Relaxed structures: HfNb2Si2

The outermost plane of Nb on both faces of a (100) film of HfNb2Si2 was replaced by Ti, Zr or Ta. The film has 15 atoms in its cell. They relaxed, at the in-plane lattice that an earlier step gave it.

A (100) film of HfNb2Si2, about 10 Å thick (on the ordered crystal's own axes), relaxed in PBEsol:
15
Lattice="6.8232 0 0 0 3.4633 0 0 0 22.1564" pbc="T T F"
Nb 4.627 1.732 6.719
Si 2.623 0 6.772
Hf 0.009 0 7.593
Si 4.283 0 8.547
Nb 2.287 1.732 8.882
Nb 5.674 1.732 9.922
Si 0.84 0 10.193
Hf 3.412 0 11.078
Si 5.983 0 11.963
Nb 1.149 1.732 12.235
Nb 4.536 1.732 13.274
Si 2.541 0 13.609
Hf 6.814 0 14.563
Si 4.2 0 15.384
Nb 2.196 1.732 15.438

A (100) film of HfNb2Si2, about 10 Å thick (on the ordered crystal's own axes), with Ti for the outermost Nb, spin-polarized, relaxed in PBEsol:
15
Lattice="6.8232 0 0 0 3.4633 0 0 0 21.7188" pbc="T T F"
Ti 4.57 1.732 6.48
Si 2.597 0 6.584
Hf 0.008 0 7.389
Si 4.28 0 8.309
Nb 2.274 1.732 8.667
Nb 5.676 1.732 9.691
Si 0.842 0 9.99
Hf 3.412 0 10.859
Si 5.981 0 11.729
Nb 1.147 1.732 12.028
Nb 4.549 1.732 13.052
Si 2.543 0 13.41
Hf 6.816 0 14.33
Si 4.226 0 15.135
Ti 2.253 1.732 15.239

A (100) film of HfNb2Si2, about 10 Å thick (on the ordered crystal's own axes), with Zr for the outermost Nb, relaxed in PBEsol:
15
Lattice="6.8232 0 0 0 3.4633 0 0 0 21.7188" pbc="T T F"
Zr 4.598 1.732 6.283
Si 2.524 0 6.585
Hf 0.012 0 7.411
Si 4.261 0 8.293
Nb 2.272 1.732 8.676
Nb 5.677 1.732 9.682
Si 0.846 0 10
Hf 3.412 0 10.859
Si 5.978 0 11.719
Nb 1.146 1.732 12.037
Nb 4.551 1.732 13.043
Si 2.562 0 13.426
Hf 6.812 0 14.308
Si 4.3 0 15.134
Zr 2.225 1.732 15.436

A (100) film of HfNb2Si2, about 10 Å thick (on the ordered crystal's own axes), with Ta for the outermost Nb, relaxed in PBEsol:
15
Lattice="6.8232 0 0 0 3.4633 0 0 0 21.7188" pbc="T T F"
Ta 4.64 1.732 6.514
Si 2.631 0 6.552
Hf 0.015 0 7.367
Si 4.286 0 8.34
Nb 2.292 1.732 8.658
Nb 5.674 1.732 9.702
Si 0.84 0 9.971
Hf 3.412 0 10.859
Si 5.983 0 11.748
Nb 1.149 1.732 12.017
Nb 4.531 1.732 13.06
Si 2.537 0 13.379
Hf 6.808 0 14.352
Si 4.192 0 15.167
Ta 2.184 1.732 15.205
